Nb6InSn (P-4m2)

This crystal was derived from Nb3Sn (Pm-3n) by making a 2 + 2 superlattice of Sn and In (001) planes.

VASP relaxed the cell in r2SCAN, with PBE PAW potentials (Nb_sv, In_d, Sn_d), a 450 eV cutoff, Gaussian smearing of 0.1 eV. A copy was also relaxed with PBEsol (Quantum ESPRESSO) and the machine-learned potential SevenNet-l3i5.

Computing times, on virtual CPUs of a shared Intel Xeon server
Method | k-points | One run
r2SCAN (VASP) | 6×6×3 | not given
PBEsol (Quantum ESPRESSO) | 6×6×3 | 4.5 min on 16 CPUs
TM (VASP) | 6×6×3 | not given
SevenNet-l3i5 | n/a | under 1 s on 1 CPU
One run is the wall time to compute the 16-atom cell from scratch, at fixed geometry with those k-points, plus any analysis of its bands, orbitals and charges, which differs between methods.

The density of states is a broadened average over interpolated bands, and can be 20% or more from the value at the Fermi level itself. A review of the runs doubts the density of states, as the average over energy may be far from the value at the Fermi level itself, and can even change the other way.

The crystal is tetragonal (P-4m2). Its primitive cell in POSCAR format:
Nb6InSn
1.0
5.3067 0 0
0 5.3067 0
0 0 10.5968
Nb In Sn
12 2 2
Direct
0.7491 0 0.2505
0.7492 0 0.7494
0.2509 0 0.2505
0.2508 0 0.7494
0.5 0.2491 0.9995
0.5 0.2492 0.5006
0.5 0.7509 0.9995
0.5 0.7508 0.5006
0 0.5 0.3732
0 0.5 0.8768
0 0.5 0.125
0 0.5 0.625
0 0 0.9996
0.5 0.5 0.2504
0 0 0.5001
0.5 0.5 0.7499

At 0 K, SevenNet-l3i5 finds no imaginary vibration in a supercell of 64 atoms.

Method | Formation energy (eV/atom) | Volume per atom (Å³) | Bulk modulus (GPa) | Density of states within 0.4 eV of E_F (states/eV per atom)
r2SCAN | −0.136 | 18.65 | n/a | 1.17
PBEsol | −0.119 | 18.15 | n/a | 1.22
SevenNet-l3i5 | −0.080 | 19.02 | 157 | n/a

It has no band gap in r2SCAN, and the states at the Fermi level are mainly Nb d.